Computed properties of LuZrPt3Au (Cm)

This crystal was modelled from LuZrAu4 (C2/m; itself made from ZrAg2 by substitution) by replacing 75% of the Au by Pt in an ordered pattern.

We optimised the atoms and lattice with plane-wave PBE, keeping the symmetry. For comparison we relaxed it with the machine-learned potential SevenNet-l3i5.

Computing times, on virtual CPUs of a shared Intel Xeon (Granite Rapids) server
Method | k-points | One run
PBE | 11×11×6 | 4.4 min on 2 CPUs
r2SCAN | 11×11×6 | 6.3 min on 1 CPU
SevenNet-l3i5 | n/a | under 1 s on 1 CPU
One run is the wall time to compute the 6-atom cell from scratch, at fixed geometry with those k-points, plus any analysis of its bands, orbitals and charges, which differs between methods.

The density of states is a broadened average over interpolated bands, and can be 20% or more from the value at the Fermi level itself.

The crystal is monoclinic (Cm). Its primitive cell in POSCAR format:
LuZrPt3Au
1.0
4.7612 -1.7738 -0.0359
4.7612 1.7738 -0.0359
-2.5995 0 6.648
Zr Lu Pt Au
1 1 3 1
Direct
0.9993 0.9993 0.49
0.0064 0.0064 0.0087
0.6654 0.6654 0.3422
0.341 0.341 0.1806
0.6542 0.6542 0.8107
0.3338 0.3338 0.6678

Formation energy (eV/atom): PBE gives −0.941, SevenNet-l3i5 gives −1.026
Volume per atom (Å³): PBE gives 18.66, SevenNet-l3i5 gives 18.55
Bulk modulus (GPa): SevenNet-l3i5 gives 149
Density of states within 0.4 eV of E_F (states/eV per atom): PBE gives 0.47

It has no band gap in PBE.

At 0 K, SevenNet-l3i5 finds no imaginary vibration in a supercell of 48 atoms.